Relaxed structures: GaAs

Films of GaAs with (110) faces were cut to different thicknesses. Each has the bulk's composition, and bare surfaces. The in-plane lattice was held at the bulk's, and all atoms relaxed.

The (110) surface of GaAs (F-43m), 6.1 Å film, relaxed in r2SCAN (VASP):
6
Lattice="5.6679 0 0 0 4.0078 0 0 0 17.0783" pbc="T T F"
As 1.396 0 6.304
Ga 2.627 2.004 6.9
Ga 0.254 0 8.539
As 4.454 2.004 8.539
Ga 2.627 2.004 10.178
As 1.396 0 10.775

The (110) surface of GaAs (F-43m), 10.2 Å film, relaxed in r2SCAN (VASP):
10
Lattice="5.6679 0 0 0 4.0078 0 0 0 21.1566" pbc="T T F"
As 1.351 0 6.341
Ga 2.539 2.004 7.008
Ga 0.138 0 8.502
As 4.38 2.004 8.577
As 1.501 0 10.578
Ga 2.938 2.004 10.578
As 4.38 2.004 12.579
Ga 0.138 0 12.654
Ga 2.539 2.004 14.149
As 1.351 0 14.815

The (110) surface of GaAs (F-43m), 14.3 Å film, relaxed in r2SCAN (VASP):
14
Lattice="5.6679 0 0 0 4.0078 0 0 0 25.2349" pbc="T T F"
As 1.324 0 6.372
Ga 2.507 2.004 7.05
Ga 0.101 0 8.525
As 4.346 2.004 8.623
As 1.481 0 10.592
Ga 2.908 2.004 10.632
Ga 0.087 0 12.617
As 4.336 2.004 12.617
As 1.481 0 14.643
Ga 2.908 2.004 14.603
As 4.346 2.004 16.612
Ga 0.101 0 16.71
Ga 2.507 2.004 18.185
As 1.324 0 18.863

The (110) surface of GaAs (F-43m), 14.3 Å film, relaxed in PBE (VASP):
14
Lattice="5.7475 0 0 0 4.0641 0 0 0 25.2349" pbc="T T F"
As 1.341 0 6.276
Ga 2.544 2.032 6.971
Ga 0.109 0 8.462
As 4.41 2.032 8.568
As 1.499 0 10.562
Ga 2.945 2.032 10.602
Ga 0.084 0 12.617
As 4.394 2.032 12.617
Ga 2.945 2.032 14.633
As 1.499 0 14.673
As 4.41 2.032 16.667
Ga 0.109 0 16.773
Ga 2.544 2.032 18.264
As 1.341 0 18.959

The (110) surface of GaAs (F-43m), 18.4 Å film, relaxed in r2SCAN (VASP):
18
Lattice="5.6679 0 0 0 4.0078 0 0 0 29.3132" pbc="T T F"
As 1.311 0 6.403
Ga 2.493 2.004 7.085
Ga 0.085 0 8.553
As 4.33 2.004 8.66
As 1.463 0 10.622
Ga 2.89 2.004 10.672
Ga 0.063 0 12.64
As 4.314 2.004 12.662
As 1.472 0 14.657
Ga 2.888 2.004 14.657
Ga 0.063 0 16.673
As 4.314 2.004 16.651
Ga 2.89 2.004 18.641
As 1.463 0 18.691
As 4.33 2.004 20.653
Ga 0.085 0 20.76
Ga 2.493 2.004 22.228
As 1.311 0 22.91

The (110) surface of GaAs (F-43m), 18.4 Å film, relaxed in PBE (VASP):
18
Lattice="5.7475 0 0 0 4.0641 0 0 0 29.3132" pbc="T T F"
As 1.326 0 6.28
Ga 2.528 2.032 6.977
Ga 0.091 0 8.464
As 4.393 2.032 8.576
As 1.483 0 10.563
Ga 2.93 2.032 10.613
Ga 0.063 0 12.611
As 4.374 2.032 12.633
As 1.492 0 14.657
Ga 2.928 2.032 14.657
Ga 0.063 0 16.702
As 4.374 2.032 16.68
Ga 2.93 2.032 18.7
As 1.483 0 18.751
As 4.393 2.032 20.737
Ga 0.091 0 20.849
Ga 2.528 2.032 22.336
As 1.326 0 23.033
